Trigonal Cd5HgSTe5 from first principles

Cd5HgSTe5 was modelled from Cd5ZnSTe5 (P3m1; itself made from CdTe by substitution) by replacing Zn by Hg.

r2SCAN: meta-GGA DFT (our DFT code), gave the structure
HSE06: hybrid DFT (VASP), at the r2SCAN geometry

Computing times, on virtual CPUs of a shared AMD EPYC server
Method | k-points | One run
r2SCAN (our DFT code) | 6×6×1 | 84 s on 1 CPU
GLLB-SC (GPAW) | 6×6×1 | not given
TM (VASP) | 6×6×1 | not given
HSE06 (VASP) | 4×4×1 | not given
DD-RSH-CAM (VASP) | 4×4×1 | not given
One run is the wall time to compute the 12-atom cell from scratch, at fixed geometry with those k-points, plus any analysis of its bands, orbitals and charges, which differs between methods. One run of DD-RSH-CAM (VASP) leaves out the run for its permittivity.

Spin-orbit coupling is left out of the properties listed below, though the crystal holds Hg and Te. The formation energy's elemental references include the S8 molecule. For the thermal conductivity, force constants were fitted to randomly displaced supercells, with k-meshes of their own, for the phonons' Boltzmann equation with three-phonon, four-phonon and isotope scattering. The crystal is perfect, ordered and at its 0 K volume, and conduction and scattering by electrons are left out. With r2SCAN or PBEsol, half of about 90 measured crystals came within a fifth and nine in ten within a factor of 2, not counting the softest and most anharmonic, for which no value is given. Heat that tunnels between modes is added, by Wigner's formula. Where a gap was too narrow for Born charges, long-range dipole forces are left out, which in tests changed a value by up to about 10%. A random alloy can conduct several times less than an ordered one, and tens of times less if its masses differ widely. A learned potential lacks long-range dipole forces, and is typically 10 to 25% from DFT.

The crystal is trigonal (P3m1). Its primitive cell in extended XYZ format, in Å:
12
Lattice="4.5612 0 0 -2.2806 3.9501 0 0 0 22.3633" pbc="T T T"
S 2.281 1.317 14.028
Hg 0 2.633 7.639
Cd 0 2.633 22.303
Cd 2.281 1.317 3.782
Cd 2.281 1.317 11.481
Cd 0 2.633 14.617
Cd 2.281 1.317 18.46
Te 0 2.633 2.779
Te 2.281 1.317 6.622
Te 0 2.633 10.478
Te 0 2.633 17.463
Te 2.281 1.317 21.299

Property | Method and value
Band gap (eV) | r2SCAN gives 0.47, HSE06 gives 0.85
Formation energy (eV/atom) | r2SCAN gives −0.517
Volume per atom (Å³) | r2SCAN gives 33.58
Mean lattice thermal conductivity at 300 K (W/(m K)) | r2SCAN gives 1.56

In r2SCAN the gap is direct; the valence edge is mainly Te p. With a new fit of force constants to other supercells, with denser k-meshes, and a denser mesh of phonons, r2SCAN gives a mean lattice thermal conductivity at 300 K of 1.70 W/(m K). OptB86b-vdW in the program VASP disagrees on the band gap, giving 0.00 eV. Local-orbital PBEsol in the program GPAW disagrees on the band gap, giving 0.04 eV.

At 0 K, r2SCAN finds no imaginary vibration at the zone centre.